Trigonal SrSiO3 from first principles

This crystal was derived from CdSnO3 (R-3) by replacing Cd by Sr, then replacing Sn by Si.

Our DFT code relaxed the cell in r2SCAN, with our DFT code's soft PAW datasets, plane waves to 500 eV, Gaussian smearing of 0.1 eV. A copy was also relaxed with the hybrid HSE06 (our DFT code) and PBEsol (our DFT code).

Computing times, on virtual CPUs of a shared AMD EPYC server
Method | k-points | One run
r2SCAN (our DFT code) | 7×7×7 | 53 s on 1 CPU
PBEsol (our DFT code) | 7×7×7 | 30 s on 1 CPU
rSCAN (VASP) | 7×7×7 | not given
HLE17 (VASP) | 7×7×7 | not given
CAM-B3LYP (our DFT code) | 3×3×3 | 37 s on 1 CPU
HSE06 (our DFT code) | 7×7×7 | 86 s on 4 CPUs
One run is the wall time to compute the 10-atom cell from scratch, at fixed geometry with those k-points, plus any analysis of its bands, orbitals and charges, which differs between methods. Semilocal runs correct the energies, forces and stresses of CAM-B3LYP (our DFT code) for a coarse k-mesh, and a single run's time leaves them out.

Property | r2SCAN | HSE06 | PBEsol
Band gap (eV) | 5.86 | 6.90 | 5.07
Formation energy (eV/atom) | −2.892 | −2.742 | −2.787
Volume per atom (Å³) | 11.64 | 11.60 | 11.59
Bulk modulus (GPa) | n/a | 150 | 146

In r2SCAN the gap is indirect; the valence edge is mainly O p; the conduction edge is mainly Sr s and O s. CAM-B3LYP typically makes a semiconductor's gap 2.5 eV too wide. The hybrid CAM-B3LYP in our DFT code disagrees on the band gap, giving 10.12 eV.

A sample of this composition has been made, with a cell that fits P-1 (Machida et al., 1982).

At 0 K, r2SCAN finds no imaginary vibration at the zone centre, though the machine-learned potential CHGNet 0.3.0 finds it unstable, with imaginary vibration in a supercell of 80 atoms (down to 28i cm⁻¹).

The crystal is trigonal (R-3). Its primitive cell in extended XYZ format, in Å:
10
Lattice="2.4979 1.4422 5.3859 -2.4979 1.4422 5.3859 0 -2.8844 5.3859" pbc="T T T"
O -0.42 1.458 6.423
O 0.42 -1.458 9.735
O 1.472 -0.365 6.423
O -1.472 0.365 9.735
O -1.053 -1.092 6.423
O 1.053 1.092 9.735
Sr 0 0 14.068
Sr 0 0 2.089
Si 0 0 10.72
Si 0 0 5.438